Relaxed structures: FeCo5Ga6

In FeCo5Ga6, every Fe atom was replaced by V or Os. Each began in the structure of FeCo5Ga6, and the atoms and the lattice relaxed within its symmetry.

FeCo5Ga6 (Immm), relaxed in PBEsol (GPAW):
{"group": "Immm", "cell": {"a": 4.035, "b": 5.717, "c": 12.102}, "sites": [["Co", "2d", 0, 0.5, 0], ["Co", "4i", 0, 0, 0.3329], ["Co", "4j", 0, 0.5, 0.3314], ["Fe", "2a", 0, 0, 0], ["Ga", "4h", 0, 0.2513, 0.5], ["Ga", "8l", 0, 0.2493, 0.166]]}

VCo5Ga6 (Immm), spin-polarized, relaxed in PBEsol (GPAW):
{"group": "Immm", "cell": {"a": 4.054, "b": 5.867, "c": 12.169}, "sites": [["Co", "2d", 0, 0.5, 0], ["Co", "4i", 0, 0, 0.3306], ["Co", "4j", 0, 0.5, 0.3375], ["Ga", "4h", 0, 0.2359, 0.5], ["Ga", "8l", 0, 0.2573, 0.1706], ["V", "2a", 0, 0, 0]]}

OsCo5Ga6 (Immm), relaxed in PBEsol (GPAW):
{"group": "Immm", "cell": {"a": 4.082, "b": 5.791, "c": 12.231}, "sites": [["Co", "2d", 0, 0.5, 0], ["Co", "4i", 0, 0, 0.3314], ["Co", "4j", 0, 0.5, 0.3323], ["Ga", "4h", 0, 0.2397, 0.5], ["Ga", "8l", 0, 0.2547, 0.1697], ["Os", "2a", 0, 0, 0]]}
